MoNiAl2 (Fm-3m)

This crystal was derived from RuNiAl2 (Fm-3m; itself made from NiAl by substitution) by replacing Ru by Mo.

Method
VASP relaxed the cell in PBE, with PBE PAW potentials (Al, Ni, Mo_sv), a 450 eV cutoff, Gaussian smearing of 0.1 eV. A copy was also relaxed with r2SCAN (GPAW).

Computing times, on virtual CPUs of a shared server
Method | k-points | One run
PBE (VASP) | 12×12×12 | not given
r2SCAN (GPAW) | 12×12×12 | 2.2 min on 4 CPUs
One run is the wall time to compute the 4-atom cell from scratch, at fixed geometry with those k-points, plus any analysis of its bands, orbitals and charges, which differs between methods.

PBE: This metal's shear constants change too much with the k-mesh or smearing to give. The properties listed below are for a state with no moment on Ni. The plasma energy is the unscreened one, from the bands' slopes on the Fermi surface, which was sampled on a fine grid of its own, and not on the k-mesh. It is not the plasmon's energy, which is shifted by transitions between bands. Among metals that have been measured, Drude fits to optical data mostly come within 10% of such values for simple and noble metals. They are up to about 40% lower for transition metals and their compounds, and lower still for strongly correlated ones. The product ρλ of resistivity and mean free path follows from the Fermi surface alone, which was sampled on a fine grid of its own, and not on the k-mesh. It assumes one mean free path λ for all electrons, and gives neither ρ nor λ by itself. The smaller it is, the less resistivity a thin film's or wire's surfaces add. As a guide to real films it is rough: among metals that have been measured, fits to resistivity against thickness match it for some, and are larger for most, at times tenfold.

Properties
Property | Method and value
Formation energy (eV/atom) | PBE gives −0.215
Volume per atom (Å³) | PBE gives 13.75, r2SCAN gives 13.47
Drude plasma energy (mean over directions), in eV | PBE gives 5.53
Resistivity times mean free path, ρλ (mean over directions), in 10⁻¹⁶ Ω m² | PBE gives 7.08

It has no band gap in PBE, and the states at the Fermi level are mainly Mo d.

Stability
At 0 K, PBE finds no imaginary vibration at the zone centre.

Structure
The crystal is cubic (Fm-3m). Its primitive cell in JSON:
{"lattice_angstrom": [[0.0, 3.0181, 3.0181], [3.0181, 0.0, 3.0181], [3.0181, 3.0181, 0.0]], "species": ["Al", "Al", "Ni", "Mo"], "fractional": [[0.25, 0.25, 0.25], [0.75, 0.75, 0.75], [0.0, 0.0, 0.0], [0.5, 0.5, 0.5]]}